Relaxed structures: WSeTe

One point defect at a time was put into WSeTe: W vacancy (next to 5 Se and 1 Te); W interstitial. The perfect cell has 24 atoms. Its lattice was held, and the atoms relaxed.

WSeTe (Pm), relaxed in rev-vdW-DF2 (VASP):
{"group": "Pm", "cell": {"a": 5.911, "b": 3.417, "c": 13.709, "beta": 90.01}, "sites": [["Se", "1a", 0.3332, 0, 0.8751], ["Se", "1a", 0.6691, 0, 0.1224], ["Se", "1b", 0.8285, 0.5, 0.8788], ["Se", "1b", 0.8312, 0.5, 0.6362], ["Te", "1a", 0.3307, 0, 0.621], ["Te", "1a", 0.6713, 0, 0.382], ["Te", "1b", 0.1672, 0.5, 0.3772], ["Te", "1b", 0.1687, 0.5, 0.1073], ["W", "1a", 0.3422, 0, 0.243], ["W", "1a", 0.6699, 0, 0.7568], ["W", "1b", 0.1588, 0.5, 0.7577], ["W", "1b", 0.8292, 0.5, 0.2424]]}

A neutral W vacancy (next to 5 Se and 1 Te) in WSeTe (Pm), 24-atom cell, relaxed in rev-vdW-DF2 (VASP):
23
Lattice="-5.9106 -3.4173 -0.0006 5.9106 -3.4173 0.0006 0.0014 -3.4173 13.7086" pbc="T T T"
Se -0.926 -5.272 1.539
Se -0.926 -1.562 1.539
Se 1.923 -3.417 1.725
Se -3.631 -3.417 1.977
W 0.858 -5.244 3.212
W 0.858 -1.591 3.212
W 3.959 -3.417 3.321
Se 4.755 -5.177 4.839
Se -1.156 -5.075 4.839
Te 1.854 -3.417 5.069
Te 1.444 -6.835 5.407
Te -1.887 -6.835 8.491
Te -1.897 -3.417 8.498
Te -4.867 -5.138 8.583
Te 1.043 -5.114 8.583
W -0.959 -8.544 10.418
W -3.818 -6.835 10.416
W 2.073 -6.835 10.411
W -0.959 -5.125 10.418
Se -1.891 -6.835 12.065
Se 4.003 -6.835 12.056
Te 1.056 -8.55 12.273
Te 1.056 -5.119 12.273

A neutral W interstitial in WSeTe (Pm), 24-atom cell, relaxed in rev-vdW-DF2 (VASP):
25
Lattice="-5.9106 -3.4173 -0.0006 5.9106 -3.4173 0.0006 0.0014 -3.4173 13.7086" pbc="T T T"
Se -1.855 -1.709 1.476
Se -1.85 -5.126 1.661
Se -4.809 -3.415 1.723
Se 1.101 -3.42 1.724
W 0.092 -5.126 3.337
W 3.181 -3.562 3.264
W -2.73 -3.272 3.263
W -0.066 -1.709 3.272
Se -1.914 -5.126 4.908
Te 1.159 -6.925 5.146
Se 4.055 -5.126 5.06
Te 1.159 -3.326 5.146
W -0.101 -5.126 6.653
Te -4.126 -5.126 8.341
Te -1.216 -6.901 8.35
Te -1.216 -3.351 8.35
Te 1.821 -5.126 8.53
W -0.108 -8.543 10.287
W 2.762 -6.966 10.305
W -3.148 -6.703 10.304
W -0.279 -5.126 10.269
Se -1.167 -6.842 11.909
Se 4.743 -6.827 11.91
Te 1.765 -5.126 12.093
Te 1.767 -8.543 12.262
